Computed properties of MnOBr (Pmmn)

MnOBr was built from TiOBr (Pmmn) by replacing Ti by Mn.

r2SCAN+rVV10: meta-GGA DFT (our DFT code), gave the structure
HSE06: hybrid DFT (our DFT code), at the r2SCAN+rVV10 geometry
rVV10: plane-wave DFT (our DFT code), relaxed for itself

Computing times, on virtual CPUs of a shared AMD EPYC server
Method | k-points | One run
r2SCAN+rVV10 (our DFT code) | 10×9×4 | 2 min on 1 CPU
rVV10 (our DFT code) | 10×9×4 | 59 s on 1 CPU
r2SCAN (our DFT code) | 10×9×4 | 1.8 min on 1 CPU
HSE06 (our DFT code) | 8×7×3 | 3.4 min on 4 CPUs
PBEsol+DMFT (w2dynamics) | 10×10×4 | not given
One run is the wall time to compute the 6-atom cell from scratch, at fixed geometry with those k-points, plus any analysis of its bands, orbitals and charges, which differs between methods. DMFT's k-points and times are for primitive cells, which can have fewer atoms, and one run covers its bands and all the iterations of its loop.

A machine-learned potential finds that this structure, once disturbed, distorts and gains at least 11 meV per atom. The formation energy's elemental references include the Br2 molecule and antiferromagnetic fcc Mn. HSE06 tends to make a metal's bands too wide and its moments too large, so a GGA is often nearer to measurement. The density of states is a broadened average over interpolated bands, and can be 20% or more from the value at the Fermi level itself. Bulk MnOBr was computed with parallel spins. At its relaxed geometry under rVV10, the lower of two antiparallel starts ends about 15 meV per magnetic atom higher, and no other order was tried.

The crystal is orthorhombic (Pmmn). Its primitive cell in POSCAR format:
MnOBr
1.0
3.4068 0 0
0 3.7672 0
0 0 8.2569
O Mn Br
2 2 2
Direct
0 0.5 0.0482
0.5 0 0.9518
0 0 0.1039
0.5 0.5 0.8961
0 0.5 0.6709
0.5 0 0.3291

At 0 K, r2SCAN+rVV10 finds a vibration that is very soft or unstable.

Property | Method and value
Formation energy (eV/atom) | r2SCAN+rVV10 gives −1.694, rVV10 gives −1.405
Spin moment per atom (μB) | r2SCAN+rVV10 gives 1.33, HSE06 gives 1.33, rVV10 gives 1.33
Volume per atom (Å³) | r2SCAN+rVV10 gives 17.66, rVV10 gives 18.06
Density of states at E_F (states/eV per atom) | r2SCAN+rVV10 gives 0.33, HSE06 gives 0.16, rVV10 gives 0.35

It has no band gap in r2SCAN+rVV10, and the states at the Fermi level are mainly Mn d and Br p. It has none in HSE06 either. BEEF-vdW in the program VASP disagrees on the volume per atom, giving 19.52 Å³. Dynamical mean-field theory (PBEsol+DMFT in w2dynamics; U = 6.8 eV and J = 0.76 eV on Mn d; a static U of 3 eV on Br p and 8 eV on O p) describes the paramagnet at 600 K. Such results depend on U and J, and a gap is typically 0.6 eV off. The paramagnet is an insulator, whose states are 45% Mn d just below the gap and 74% just above. It has a gap of about 0.3 eV and unscreened d moments of up to 3.9 μB.